Relaxed structures: Si8GeCSn6

A uniaxial stress strained Si8GeCSn6 along [001]. Positive strain is tensile. Indices refer to the conventional cell of the ordered crystal (Cm). The atoms and the rest of the lattice relaxed, so that the only stress is the imposed one.

Si8GeCSn6 (Cm), +0.8% uniaxial strain along [001], relaxed in PBE (GPAW):
{"group": "Cm", "cell": {"a": 14.235, "b": 8.225, "c": 8.101, "beta": 124.5}, "sites": [["C", "2a", 0.2626, 0.5, 0.2574], ["Ge", "2a", 0.2617, 0, 0.264], ["Si", "2a", 0.2614, 0, 0.7655], ["Si", "2a", 0.2661, 0.5, 0.7575], ["Si", "2a", 0.348, 0.5, 0.5576], ["Si", "2a", 0.363, 0.5, 0.1375], ["Si", "2a", 0.3675, 0, 0.6242], ["Si", "2a", 0.3793, 0, 0.1293], ["Si", "4b", 0.4861, 0.2511, 0.2389], ["Sn", "4b", 0.1325, 0.2532, 0.6227], ["Sn", "4b", 0.1409, 0.273, 0.1532], ["Sn", "4b", 0.4856, 0.2578, 0.7388]]}

Si8GeCSn6 (Cm), +1.6% uniaxial strain along [001], relaxed in PBE (GPAW):
{"group": "Cm", "cell": {"a": 14.229, "b": 8.212, "c": 8.165, "beta": 124.78}, "sites": [["C", "2a", 0.2377, 0.5, 0.742], ["Ge", "2a", 0.238, 0, 0.7355], ["Si", "2a", 0.1211, 0, 0.871], ["Si", "2a", 0.1331, 0, 0.3765], ["Si", "2a", 0.1371, 0.5, 0.8621], ["Si", "2a", 0.1521, 0.5, 0.4431], ["Si", "2a", 0.2327, 0.5, 0.2417], ["Si", "2a", 0.2384, 0, 0.2343], ["Si", "4b", 0.0136, 0.2512, 0.7605], ["Sn", "4b", 0.0136, 0.2576, 0.2608], ["Sn", "4b", 0.3598, 0.2728, 0.8475], ["Sn", "4b", 0.3679, 0.2538, 0.3781]]}

Si8GeCSn6 (Cm), +2.4% uniaxial strain along [001], relaxed in PBE (GPAW):
{"group": "Cm", "cell": {"a": 14.228, "b": 8.203, "c": 8.229, "beta": 125.08}, "sites": [["C", "2a", 0.2379, 0.5, 0.7412], ["Ge", "2a", 0.2377, 0, 0.735], ["Si", "2a", 0.1215, 0, 0.8716], ["Si", "2a", 0.1334, 0, 0.3769], ["Si", "2a", 0.1374, 0.5, 0.862], ["Si", "2a", 0.1522, 0.5, 0.4432], ["Si", "2a", 0.2318, 0.5, 0.2408], ["Si", "2a", 0.2383, 0, 0.2345], ["Si", "4b", 0.0134, 0.2512, 0.7603], ["Sn", "4b", 0.0128, 0.2575, 0.2604], ["Sn", "4b", 0.3604, 0.2726, 0.8479], ["Sn", "4b", 0.3682, 0.2543, 0.3788]]}

Si8GeCSn6 (Cm), +2.4% uniaxial strain along [001], other dimensions held, relaxed in PBE (GPAW):
{"group": "Cm", "cell": {"a": 14.349, "b": 8.237, "c": 8.229, "beta": 124.84}, "sites": [["C", "2a", 0.2376, 0.5, 0.7401], ["Ge", "2a", 0.238, 0, 0.7356], ["Si", "2a", 0.1212, 0, 0.8713], ["Si", "2a", 0.1334, 0, 0.3771], ["Si", "2a", 0.1369, 0.5, 0.8616], ["Si", "2a", 0.1517, 0.5, 0.4418], ["Si", "2a", 0.2334, 0.5, 0.2422], ["Si", "2a", 0.2382, 0, 0.2348], ["Si", "4b", 0.0132, 0.2509, 0.7603], ["Sn", "4b", 0.0132, 0.2569, 0.261], ["Sn", "4b", 0.3601, 0.2729, 0.8479], ["Sn", "4b", 0.3682, 0.2536, 0.3786]]}
